Computed properties of ZnCdH4F8 (F222)

ZnCdH4F8 was modelled from CaH2F4 (Fddd) by replacing Ca by Sr, then replacing 50% of the Sr by Cd in an ordered pattern, then replacing Sr by Zn.

We optimised the atoms and lattice with plane-wave HSE06 in VASP, keeping the symmetry. For comparison we relaxed it with r2SCAN (VASP) and the machine-learned potential SevenNet-0+D3(BJ).

Computing times, on virtual CPUs of a shared Intel Xeon server
Method | k-points | One run
HSE06 (VASP) | 3×3×3 | 6.1 min on 16 CPUs
r2SCAN (VASP) | 5×5×5 | 7.7 min on 2 CPUs
LAK (VASP) | 5×5×5 | 8.8 min on 2 CPUs
HSE06+BSE (VASP) | 4×4×4 | 8.7 min on 16 CPUs
SevenNet-0+D3(BJ) | n/a | under 1 s on 1 CPU
One run is the wall time to compute the 14-atom cell from scratch, at fixed geometry with those k-points, plus any analysis of its bands, orbitals and charges, which differs between methods. Semilocal runs correct the energies, forces and stresses of HSE06 (VASP) for a coarse k-mesh, and a single run's time leaves them out. The time of a method with +BSE in its name includes its semilocal bands and screening, but not the run whose gap it borrows.

A machine-learned potential finds that this structure, once disturbed, distorts and gains at least 9 meV per atom. The HSE06 k-mesh is coarse, which can put its gap about 0.05 eV off.

Property | HSE06 | r2SCAN | SevenNet-0+D3(BJ)
Band gap (eV) | 7.12 | 5.69 | n/a
Formation energy (eV/atom) | −1.944 | −2.013 | −1.863
Volume per atom (Å³) | 9.63 | 9.37 | 9.56
Bulk modulus (GPa) | n/a | n/a | 72
Harmonic-mean electron mass (m_e) | 0.506 | 0.496 | n/a

In HSE06 the gap is indirect; the conduction edge is mainly Cd s, Zn s and F s. Excitons were added by the Bethe-Salpeter equation (HSE06+BSE, in VASP), on PBEsol bands moved rigidly to the gap of HSE06. In tests, such excitons' binding energies lay up to 35% above those of published calculations. The ions are held still. In a polar crystal their screening weakens the real binding, at times severalfold if it is well under 1 eV. The equation's k-mesh and limited bands can put its refractive index 5% off, or 10% near the absorption edge. HSE06's gap is often 1 to 3 eV too narrow in a wide-gap crystal, and about 1 eV in a thin film, which puts the excitons too low by as much, and an index up to 15% too high. In HSE06+BSE, the lowest direct exciton's binding energy is 1.50 eV and the mean refractive index at 589 nm is 1.55. The binding energy counts from the smallest direct gap, and that exciton is dark or weak.

At 0 K, SevenNet-0+D3(BJ) finds it unstable, with imaginary vibration in a supercell of 56 atoms (down to 33i cm⁻¹).

The crystal is orthorhombic (F222). Its primitive cell in fractional coordinates:
a, b, c = 7.039, 5.821, 5.528 Å; α, β, γ = 76.63°, 53.56°, 49.81°
H 0.1196 0.1196 0.3804
H 0.1136 0.1136 0.8864
H 0.3804 0.3804 0.1196
H 0.8864 0.8864 0.1136
F 0.8744 0.35 0.9901
F 0.359 0.8892 0.2935
F 0.35 0.8744 0.7855
F 0.8892 0.359 0.4583
F 0.7855 0.9901 0.35
F 0.4583 0.2935 0.8892
F 0.9901 0.7855 0.8744
F 0.2935 0.4583 0.359
Cd 0.75 0.75 0.75
Zn 0.5 0.5 0.5